Relaxed structures: Cr2OSI2

In Cr2OSI2, every S atom was replaced by Se or Te. Each began in the structure of Cr2OSI2, and the atoms and the lattice relaxed within its symmetry.

Cr2OSeI2 (Pmm2), spin-polarized, unstable to distortion according to a learned potential, relaxed in r2SCAN+rVV10 (VASP):
{"group": "Pmm2", "cell": {"a": 3.572, "b": 4.678, "c": 8.745}, "sites": [["Cr", "1b", 0, 0.5, 0.1099], ["Cr", "1c", 0.5, 0, 0.9114], ["I", "1a", 0, 0, 0.6753], ["I", "1d", 0.5, 0.5, 0.3387], ["O", "1a", 0, 0, 0.0442], ["Se", "1d", 0.5, 0.5, 0.9204]]}

Cr2OTeI2 (Pmm2), spin-polarized, unstable to distortion according to a learned potential, relaxed in r2SCAN+rVV10 (VASP):
{"group": "Pmm2", "cell": {"a": 3.515, "b": 5.189, "c": 8.394}, "sites": [["Cr", "1b", 0, 0.5, 0.1098], ["Cr", "1c", 0.5, 0, 0.9421], ["I", "1a", 0, 0, 0.671], ["I", "1d", 0.5, 0.5, 0.35], ["O", "1a", 0, 0, 0.0584], ["Te", "1d", 0.5, 0.5, 0.8687]]}

Cr2OSeI2 (Pmm2), held on the lattice of Cr2OSI2, spin-polarized, relaxed in r2SCAN+rVV10 (VASP):
{"group": "Pmm2", "cell": {"a": 3.558, "b": 4.418, "c": 8.857}, "sites": [["Cr", "1b", 0, 0.5, 0.1136], ["Cr", "1c", 0.5, 0, 0.9003], ["I", "1a", 0, 0, 0.6715], ["I", "1d", 0.5, 0.5, 0.3401], ["O", "1a", 0, 0, 0.0437], ["Se", "1d", 0.5, 0.5, 0.9308]]}

Cr2OSeI2 (Pmm2), held on the lattice of Cr2OSI2, spin-polarized, relaxed in rev-vdW-DF2 (VASP):
{"group": "Pmm2", "cell": {"a": 3.554, "b": 4.393, "c": 8.817}, "sites": [["Cr", "1b", 0, 0.5, 0.1148], ["Cr", "1c", 0.5, 0, 0.8978], ["I", "1a", 0, 0, 0.6695], ["I", "1d", 0.5, 0.5, 0.3433], ["O", "1a", 0, 0, 0.0429], ["Se", "1d", 0.5, 0.5, 0.9316]]}
